Tetragonal HfMn2Sb2 from first principles

HfMn2Sb2 was modelled from HfMn2P2 (I4/mmm) by replacing P by Sb.

Our DFT code relaxed the cell in r2SCAN, with our DFT code's soft PAW datasets, plane waves to 500 eV, Gaussian smearing of 0.1 eV. A copy was also relaxed with the hybrid HSE06 (our DFT code).

Computing times, on virtual CPUs of a shared AMD EPYC server
Method | k-points | One run
r2SCAN (our DFT code) | 10×10×10 | 2 min on 1 CPU
r2SCAN (VASP) | 10×10×10 | not given
r2SCAN+SOC (VASP) | 10×10×10 | not given
rSCAN (VASP) | 10×10×10 | not given
HSEsol (our DFT code) | 8×8×8 | 52 s on 12 CPUs
HSE06 (our DFT code) | 8×8×8 | 57 s on 12 CPUs
PBEsol+DMFT (w2dynamics) | 10×10×10 | not given
One run is the wall time to compute the 5-atom cell from scratch, at fixed geometry with those k-points, plus any analysis of its bands, orbitals and charges, which differs between methods. DMFT's k-points and times are for primitive cells, which can have fewer atoms, and one run covers its bands and all the iterations of its loop.

The cell's proportions changed by 55% as it relaxed. A machine-learned potential finds that this structure, once disturbed, distorts and gains at least 233 meV per atom. r2SCAN tends to overstate a metal's moments. The formation energy's elemental references include antiferromagnetic fcc Mn. HSE06 tends to make a metal's bands too wide and its moments too large, so a GGA is often nearer to measurement. Bulk HfMn2Sb2 was computed with parallel spins. At its relaxed geometry under PBEsol, the lower of two antiparallel starts ends within 15 meV per magnetic atom, so the true order is left open. That test may not hold for r2SCAN, which finds much larger moments.

The crystal is tetragonal (I4/mmm). Its primitive cell in extended XYZ format, in Å:
5
Lattice="0 -3.8087 0 -3.8087 0 0 1.9044 -1.9044 -6.9618" pbc="T T T"
Sb -1.904 -1.904 -1.531
Sb 0 -3.809 -5.43
Mn -1.904 -3.809 -3.481
Mn 0 -1.904 -3.481
Hf 0 0 0

At 0 K, the hybrid HSEsol in our DFT code finds no imaginary vibration at the zone centre, though the machine-learned potential SevenNet-0 finds it unstable against strain.

Property | Method and value
Formation energy (eV/atom) | r2SCAN gives −0.043, HSE06 gives −0.023
Spin moment per atom (μB) | r2SCAN gives 1.42, HSE06 gives 1.69
Volume per atom (Å³) | r2SCAN gives 20.20, HSE06 gives 21.46
Bulk modulus (GPa) | r2SCAN gives 85, HSE06 gives 79

It has no band gap in r2SCAN, and the states at the Fermi level are mainly Mn d and Hf d. It has none in HSEsol or HSE06 either. LDA in the program GPAW disagrees on the volume per atom, giving 17.90 Å³. Local-orbital PBEsol in the program SIESTA disagrees on the formation energy, giving 0.144 eV/atom. Dynamical mean-field theory (PBEsol+DMFT in w2dynamics; U = 6 eV and J = 0.76 eV on Mn d; a static U of 2 eV on Sb p) describes the paramagnet at 600 K. Such results depend on U and J, and some true Mott insulators stay metals. The paramagnet is a bad metal, in which d electrons of Mn scatter too strongly to form quasiparticles, so it has no mass enhancement. It has unscreened d moments of up to 3.4 μB.